Relaxed structures: WSi2

One point defect at a time was put into WSi2: Si vacancy; O interstitial. The perfect cell has 27 atoms. Its lattice was held, and the atoms relaxed.

WSi2 (I4/mmm), relaxed in PBE (VASP):
{"group": "I4/mmm", "cell": {"a": 3.229, "c": 7.869}, "sites": [["Si", "4e", 0, 0, 0.3346], ["W", "2a", 0, 0, 0]]}

A neutral Si vacancy in WSi2 (I4/mmm), 27-atom cell, relaxed in PBE (VASP):
{"group": "I4mm", "cell": {"a": 9.688, "c": 7.869}, "sites": [["Si", "2a", 0, 0, 0.6851], ["Si", "8c", 0.1601, 0.1601, 0.1637], ["Si", "8c", 0.1665, 0.1665, 0.5017], ["Si", "8d", 0, 0.3261, 0.9979], ["Si", "8d", 0, 0.3337, 0.6663], ["W", "2a", 0, 0, 0.3456], ["W", "8c", 0.1717, 0.1717, 0.8297], ["W", "8d", 0, 0.3349, 0.3334]]}

A neutral O interstitial in WSi2 (I4/mmm), 27-atom cell, relaxed in PBE (VASP):
{"group": "Imm2", "cell": {"a": 7.869, "b": 9.688, "c": 9.688}, "sites": [["O", "2a", 0, 0, 0.9181], ["Si", "4c", 0.166, 0, 0.169], ["Si", "4c", 0.1663, 0, 0.4972], ["Si", "4c", 0.1755, 0, 0.8062], ["Si", "8e", 0.1664, 0.3317, 0.1675], ["Si", "8e", 0.1668, 0.3339, 0.8322], ["Si", "8e", 0.1692, 0.3342, 0.5005], ["W", "2b", 0, 0.5, 0.3387], ["W", "2b", 0, 0.5, 0.668], ["W", "2b", 0, 0.5, 0.9995], ["W", "4d", 0, 0.1674, 0.3339], ["W", "4d", 0, 0.1704, 0.6615], ["W", "4d", 0, 0.1883, 0.0098]]}
